Relaxed structures: FeB

Films of FeB with (001) faces were cut to different thicknesses. Each has the bulk's composition, and bare surfaces. The in-plane lattice was held at the bulk's, and all atoms relaxed.

The (001) surface of FeB (Pnma), 9.9 Å film, spin-polarized, relaxed in PBEsol (VASP):
20
Lattice="5.3191 0 0 0 2.9386 0 0 0 21.8773" pbc="T T F"
B 2.902 0.735 6.494
Fe 4.345 2.204 6.568
B 2.365 2.204 7.119
Fe 0.985 0.735 7.454
Fe 3.632 0.735 8.465
B 5.164 2.204 8.503
B 0.213 0.735 9.449
Fe 1.761 2.204 9.404
B 2.856 0.735 10.472
Fe 4.346 2.204 10.462
Fe 0.973 0.735 11.415
B 2.463 2.204 11.405
B 5.106 2.204 12.428
Fe 3.558 0.735 12.474
B 0.155 0.735 13.374
Fe 1.687 2.204 13.412
Fe 4.334 2.204 14.423
B 2.954 0.735 14.758
Fe 0.974 0.735 15.31
B 2.417 2.204 15.383
